Relaxed structures: TaAs

The amount of W in TaAs was varied, by putting it in place of one As atom in cells of 36, 20 and 8 atoms. In each cell the atoms and the lattice relaxed.

TaAs (I41md), relaxed in SG4 (VASP):
{"group": "I4_1md", "cell": {"a": 3.433, "c": 11.564}, "sites": [["As", "4a", 0, 0, 0.3323], ["Ta", "4a", 0, 0, 0.7504]]}

W substituting for As in TaAs (I41md), 5.56% W, relaxed in r2SCAN (our DFT code):
{"group": "Imm2", "cell": {"a": 10.366, "b": 10.514, "c": 11.517}, "sites": [["As", "2b", 0, 0.5, 0.6673], ["As", "4c", 0.1635, 0, 0.1609], ["As", "4c", 0.1694, 0.5, 0.4181], ["As", "4d", 0, 0.1739, 0.6722], ["As", "4d", 0, 0.3409, 0.9178], ["As", "8e", 0.1606, 0.1605, 0.4226], ["As", "8e", 0.1635, 0.33, 0.1668], ["Ta", "2a", 0, 0, 0.335], ["Ta", "2b", 0, 0.5, 0.0888], ["Ta", "4c", 0.162, 0, 0.5956], ["Ta", "4c", 0.1708, 0.5, 0.8349], ["Ta", "4d", 0, 0.1579, 0.0661], ["Ta", "4d", 0, 0.334, 0.3392], ["Ta", "8e", 0.1677, 0.3335, 0.5861], ["Ta", "8e", 0.175, 0.1808, 0.841], ["W", "2a", 0, 0, 0.8433]]}

W substituting for As in TaAs (I41md), 5.56% W, relaxed in PBEsol (our DFT code):
{"group": "Imm2", "cell": {"a": 10.317, "b": 10.501, "c": 11.355}, "sites": [["As", "2b", 0, 0.5, 0.6671], ["As", "4c", 0.1636, 0, 0.1607], ["As", "4c", 0.1696, 0.5, 0.4172], ["As", "4d", 0, 0.1749, 0.6717], ["As", "4d", 0, 0.3406, 0.917], ["As", "8e", 0.1605, 0.1607, 0.4226], ["As", "8e", 0.1631, 0.3296, 0.166], ["Ta", "2a", 0, 0, 0.3355], ["Ta", "2b", 0, 0.5, 0.0891], ["Ta", "4c", 0.162, 0, 0.5971], ["Ta", "4c", 0.1712, 0.5, 0.8355], ["Ta", "4d", 0, 0.1582, 0.067], ["Ta", "4d", 0, 0.3336, 0.3394], ["Ta", "8e", 0.1676, 0.3338, 0.5863], ["Ta", "8e", 0.1748, 0.1806, 0.8409], ["W", "2a", 0, 0, 0.844]]}

W substituting for As in TaAs (I41md), 5.56% W, relaxed in SG4 (VASP):
{"group": "Imm2", "cell": {"a": 10.328, "b": 10.513, "c": 11.334}, "sites": [["As", "2b", 0, 0.5, 0.6672], ["As", "4c", 0.1637, 0, 0.1607], ["As", "4c", 0.1697, 0.5, 0.417], ["As", "4d", 0, 0.1751, 0.6718], ["As", "4d", 0, 0.3404, 0.9168], ["As", "8e", 0.1603, 0.1608, 0.4226], ["As", "8e", 0.1631, 0.3294, 0.1657], ["Ta", "2a", 0, 0, 0.3356], ["Ta", "2b", 0, 0.5, 0.089], ["Ta", "4c", 0.162, 0, 0.5973], ["Ta", "4c", 0.1713, 0.5, 0.8359], ["Ta", "4d", 0, 0.1579, 0.067], ["Ta", "4d", 0, 0.3337, 0.3394], ["Ta", "8e", 0.1675, 0.3339, 0.5865], ["Ta", "8e", 0.175, 0.1808, 0.8409], ["W", "2a", 0, 0, 0.8441]]}

W substituting for As in TaAs (I41md), 5.56% W, relaxed in r2SCAN+D3(BJ)+SOC (our DFT code):
{"group": "Imm2", "cell": {"a": 10.325, "b": 10.475, "c": 11.43}, "sites": [["As", "2b", 0, 0.5, 0.6672], ["As", "4c", 0.1636, 0, 0.1608], ["As", "4c", 0.1694, 0.5, 0.4178], ["As", "4d", 0, 0.1741, 0.6724], ["As", "4d", 0, 0.3407, 0.9175], ["As", "8e", 0.1605, 0.1605, 0.4226], ["As", "8e", 0.1633, 0.3299, 0.1665], ["Ta", "2a", 0, 0, 0.335], ["Ta", "2b", 0, 0.5, 0.0888], ["Ta", "4c", 0.1621, 0, 0.5961], ["Ta", "4c", 0.171, 0.5, 0.835], ["Ta", "4d", 0, 0.1579, 0.0663], ["Ta", "4d", 0, 0.3338, 0.3392], ["Ta", "8e", 0.1676, 0.3335, 0.5862], ["Ta", "8e", 0.1753, 0.1809, 0.841], ["W", "2a", 0, 0, 0.8438]]}

W substituting for As in TaAs (I41md), 5.56% W, relaxed in HSE06 (our DFT code):
{"group": "Imm2", "cell": {"a": 10.334, "b": 10.505, "c": 11.446}, "sites": [["As", "2b", 0, 0.5, 0.6672], ["As", "4c", 0.1639, 0, 0.1609], ["As", "4c", 0.1696, 0.5, 0.4181], ["As", "4d", 0, 0.1736, 0.6724], ["As", "4d", 0, 0.341, 0.9175], ["As", "8e", 0.1603, 0.1606, 0.4226], ["As", "8e", 0.1632, 0.3296, 0.1666], ["Ta", "2a", 0, 0, 0.3351], ["Ta", "2b", 0, 0.5, 0.0889], ["Ta", "4c", 0.1625, 0, 0.5958], ["Ta", "4c", 0.1711, 0.5, 0.8348], ["Ta", "4d", 0, 0.1574, 0.0658], ["Ta", "4d", 0, 0.3336, 0.3391], ["Ta", "8e", 0.1675, 0.3333, 0.5863], ["Ta", "8e", 0.1752, 0.1807, 0.8413], ["W", "2a", 0, 0, 0.843]]}

W substituting for As in TaAs (I41md), 10% W, relaxed in r2SCAN (our DFT code):
20
Lattice="-3.4738 -7.1179 0 6.9371 -3.5538 0 -5.2055 -1.7821 5.6499" pbc="T T T"
As 1.713 -10.666 1.933
As 1.732 -7.105 1.921
As -1.789 -7.008 1.866
As 1.753 -3.652 1.866
As -1.769 -3.554 1.921
Ta -3.425 -8.904 2.716
Ta -0.085 -8.874 2.716
Ta -0.018 -5.33 2.804
Ta 3.46 -5.457 2.977
Ta -3.497 -5.203 2.977
As -7.023 -7.087 4.643
As -3.425 -7.137 4.643
As -3.586 -10.61 4.675
As 0.076 -7.168 4.675
W -3.487 -3.553 5.538
Ta -1.848 -12.305 5.567
Ta -1.755 -8.889 5.593
Ta -5.181 -8.745 5.578
Ta -5.266 -5.479 5.578
Ta -1.662 -5.473 5.567

W substituting for As in TaAs (I41md), 10% W, relaxed in PBEsol (our DFT code):
20
Lattice="-3.4575 -7.0931 0 6.9064 -3.5423 0 -5.182 -1.7754 5.5831" pbc="T T T"
As 1.707 -10.629 1.928
As 1.72 -7.08 1.899
As -1.787 -6.969 1.852
As 1.751 -3.654 1.852
As -1.755 -3.544 1.899
Ta -3.401 -8.878 2.671
Ta -0.092 -8.838 2.671
Ta -0.018 -5.312 2.771
Ta 3.447 -5.441 2.932
Ta -3.482 -5.182 2.932
As -3.576 -10.571 4.628
As -0.089 -10.605 4.588
As -3.404 -7.111 4.588
As 0.083 -7.145 4.628
Ta -1.842 -12.262 5.503
Ta -1.746 -8.858 5.522
Ta -5.163 -8.71 5.509
Ta -5.236 -5.464 5.509
Ta -1.651 -5.454 5.503
W -3.471 -3.541 5.47

W substituting for As in TaAs (I41md), 10% W, relaxed in SG4 (VASP):
20
Lattice="-3.4621 -7.1043 0 6.915 -3.5476 0 -5.1886 -1.7783 5.5694" pbc="T T T"
As -1.79 -6.976 1.849
As 1.755 -3.664 1.849
As 1.709 -10.646 1.929
As 1.72 -7.09 1.894
As -1.756 -3.55 1.894
Ta -3.402 -8.894 2.66
Ta -0.096 -8.85 2.66
Ta -0.018 -5.32 2.764
Ta 3.452 -5.453 2.923
Ta -3.488 -5.187 2.923
As -3.586 -10.587 4.619
As -0.091 -10.622 4.575
As 0.088 -7.157 4.619
As -3.407 -7.122 4.575
Ta -1.847 -12.277 5.492
Ta -1.749 -8.872 5.506
Ta -5.169 -8.72 5.493
Ta -5.244 -5.476 5.493
Ta -1.651 -5.467 5.492
W -3.475 -3.546 5.458

W substituting for As in TaAs (I41md), 10% W, relaxed in r2SCAN+D3(BJ)+SOC (our DFT code):
20
Lattice="-3.4578 -7.0926 0 6.9042 -3.5407 0 -5.181 -1.776 5.6123" pbc="T T T"
As 1.705 -10.628 1.927
As 1.722 -7.08 1.909
As -1.783 -6.977 1.853
As 1.746 -3.645 1.853
As -1.759 -3.542 1.909
Ta -3.406 -8.873 2.693
Ta -0.089 -8.841 2.693
Ta -0.019 -5.311 2.786
Ta 3.444 -5.437 2.952
Ta -3.481 -5.185 2.952
As -3.576 -10.57 4.646
As -0.088 -10.605 4.611
As -3.406 -7.109 4.611
As 0.081 -7.144 4.646
Ta -1.846 -12.258 5.532
Ta -5.155 -8.709 5.541
Ta -5.244 -5.465 5.541
Ta -1.649 -5.457 5.532
W -3.471 -3.541 5.503
Ta -1.747 -8.857 5.555

W substituting for As in TaAs (I41md), 25% W, relaxed in r2SCAN (our DFT code):
8
Lattice="-3.4788 -3.7671 -0.0027 3.4691 -3.7562 -0.0138 1.7264 -1.8663 5.3382" pbc="T T T"
As 1.713 -3.826 1.718
As -1.702 -3.729 1.777
Ta -0.071 -5.748 2.593
Ta 3.538 -5.514 2.618
As 0.277 -3.77 4.355
Ta 1.762 -9.143 5.069
Ta 1.739 -5.917 5.056
W 3.246 -3.769 5.127

W substituting for As in TaAs (I41md), 25% W, relaxed in PBEsol (our DFT code):
8
Lattice="-3.4613 -3.7512 -0.0059 3.4541 -3.7426 -0.0135 1.7215 -1.8574 5.2679" pbc="T T T"
As 1.697 -3.822 1.705
As -1.68 -3.698 1.769
Ta -0.079 -5.725 2.54
Ta 0.074 -1.748 2.578
As 0.293 -3.753 4.308
Ta 1.758 -9.103 5.002
Ta 1.733 -5.898 4.98
W 3.229 -3.756 5.06

W substituting for As in TaAs (I41md), 25% W, relaxed in SG4 (VASP):
8
Lattice="-3.4605 -3.7628 -0.0055 3.4541 -3.7548 -0.0142 1.7206 -1.8631 5.2535" pbc="T T T"
As 1.693 -3.837 1.702
As -1.677 -3.707 1.769
Ta -0.082 -5.743 2.528
Ta 0.073 -1.753 2.566
As 0.304 -3.764 4.301
Ta 1.759 -9.126 4.987
Ta 1.734 -5.924 4.96
W 3.218 -3.767 5.052

W substituting for As in TaAs (I41md), 25% W, relaxed in LDA (VASP):
8
Lattice="-3.4468 -3.727 -0.0056 3.4408 -3.7194 -0.0119 1.7158 -1.8471 5.253" pbc="T T T"
As 1.693 -3.799 1.705
As -1.673 -3.674 1.765
Ta -0.075 -5.689 2.535
Ta 0.075 -1.742 2.569
As 0.287 -3.731 4.296
Ta 1.751 -9.051 4.989
Ta 1.729 -5.856 4.968
W 3.222 -3.731 5.042

W substituting for As in TaAs (I41md), 25% W, relaxed in r2SCAN+D3(BJ)+SOC (our DFT code):
8
Lattice="-3.4577 -3.7584 -0.0022 3.4488 -3.7481 -0.0138 1.7158 -1.8625 5.2975" pbc="T T T"
As 1.704 -3.822 1.707
As -1.69 -3.715 1.769
Ta -0.075 -5.732 2.564
Ta 0.071 -1.757 2.605
As 0.286 -3.762 4.328
Ta 1.753 -9.118 5.032
Ta 1.729 -5.91 5.016
W 3.214 -3.762 5.094
